Relaxed structures: GaTe

The crystal structure of GaTe was changed from P63mc to R3m, rocksalt or P63/mmc. The composition was held, and the atoms and the lattice relaxed within each structure's symmetry.

GaTe (Fm-3m), relaxed in PBE+D3(BJ) (GPAW):
{"group": "Fm-3m", "cell": {"a": 5.807}, "sites": [["Ga", "4a", 0, 0, 0], ["Te", "4b", 0, 0, 0.5]]}
